Computed properties of In2Al3PAs4 (Cm)

The starting structure is that of AlAs (F-43m), with 2/5 of the Al replaced by In and 1/5 of the As replaced by P in one ordered arrangement.

The geometry is from r2SCAN (VASP, 520 eV cutoff) under symmetry constraints. Single-point runs followed with the hybrid HSE06@PBE (GPAW). Values from PBE (VASP) follow a separate relaxation.

Computing times, on virtual CPUs of a shared server
Method | k-points | One run
r2SCAN (VASP) | 6×5×6 | not given
r2SCAN (GPAW) | 6×5×6 | 10 min on 8 CPUs
PBE (VASP) | 6×5×6 | not given
HSE06@PBE (GPAW) | 3×3×3 | 7.5 min on 2 CPUs
One run is the wall time to compute the 10-atom cell from scratch, at fixed geometry with those k-points, plus any analysis of its bands, orbitals and charges, which differs between methods.

The formation energy's elemental references include orthorhombic P.

The crystal is monoclinic (Cm). Its primitive cell in JSON:
{"lattice_angstrom": [[0.0, 4.1032, 0.0], [-1.5737, 0.0, 5.583], [10.6581, -2.0516, 0.0101]], "species": ["Al", "Al", "Al", "P", "As", "As", "As", "As", "In", "In"], "fractional": [[0.9976, 0.993, 0.9952], [0.8056, 0.8027, 0.6113], [0.4001, 0.395, 0.8002], [0.0937, 0.8653, 0.1874], [0.7049, 0.4783, 0.4098], [0.3055, 0.0409, 0.611], [0.9013, 0.6387, 0.8027], [0.4948, 0.2292, 0.9896], [0.5962, 0.6087, 0.1924], [0.2002, 0.1982, 0.4005]]}

Property | r2SCAN | HSE06@PBE | PBE
Band gap (eV) | 1.54 | 1.75 | 0.83
Formation energy (eV/atom) | −0.531 | n/a | −0.386
Volume per atom (Å³) | 24.42 | n/a | 25.18
Harmonic-mean electron mass (m_e) | 0.108 | n/a | 0.069

In r2SCAN the gap is nearly direct; the valence edge is mainly As p; the conduction edge is mainly As s and In s. The tight-binding model GFN1-xTB has no result, as it failed a test of convergence.

At 0 K, PBE finds no imaginary vibration at the zone centre.